Relaxed structures: Ta2VC3

Films of Ta2VC3 with (110) faces were cut to different thicknesses. Each has the bulk's composition, and bare surfaces. Indices refer to the conventional cell of the ordered crystal (I4/mmm). On the cubic axes of the simpler crystal in which V and Ta aren't told apart, (110) is of the type {100}. The in-plane lattice was held at the bulk's, and all atoms relaxed.

The (110) surface of Ta2VC3 (I4/mmm), 4.4 Å film, relaxed in PBE (VASP):
12
Lattice="4.3952 0 0 -2.1976 6.6156 0 0 0 15.1976" pbc="T T F"
C 0 0 6.488
C 2.198 2.165 6.49
C 0 4.451 6.49
Ta 0 2.163 6.581
Ta 2.198 4.453 6.581
V 2.198 0 6.67
V 0 0 8.527
Ta 2.198 2.163 8.616
Ta 0 4.453 8.616
C 2.198 0 8.709
C 0 2.165 8.707
C 2.198 4.451 8.707

The (110) surface of Ta2VC3 (I4/mmm), 6.6 Å film, relaxed in PBE (VASP):
18
Lattice="4.3952 0 0 -2.1976 6.6156 0 0 0 17.3952" pbc="T T F"
C 2.198 2.161 6.416
C 0 4.454 6.416
C 0 0 6.492
Ta 0 2.164 6.622
Ta 2.198 4.452 6.622
V 2.198 0 6.728
V 0 0 8.698
C 2.198 0 8.698
Ta 2.198 2.132 8.698
C 0 2.191 8.698
C 2.198 4.424 8.698
Ta 0 4.484 8.698
V 2.198 0 10.667
Ta 0 2.164 10.773
Ta 2.198 4.452 10.773
C 0 0 10.903
C 2.198 2.161 10.979
C 0 4.454 10.979

The (110) surface of Ta2VC3 (I4/mmm), 8.8 Å film, relaxed in PBE (VASP):
24
Lattice="4.3952 0 0 -2.1976 6.6156 0 0 0 19.5928" pbc="T T F"
C 2.198 2.161 6.446
C 0 4.454 6.446
C 0 0 6.514
Ta 0 2.166 6.608
Ta 2.198 4.449 6.608
V 2.198 0 6.733
C 2.198 0 8.688
Ta 2.198 2.127 8.749
C 0 2.183 8.651
C 2.198 4.432 8.651
Ta 0 4.489 8.749
V 0 0 8.801
V 2.198 0 10.791
Ta 0 2.127 10.843
Ta 2.198 4.489 10.843
C 0 0 10.905
C 2.198 2.183 10.941
C 0 4.432 10.941
V 0 0 12.86
Ta 2.198 2.166 12.985
Ta 0 4.449 12.985
C 2.198 0 13.079
C 0 2.161 13.147
C 2.198 4.454 13.147
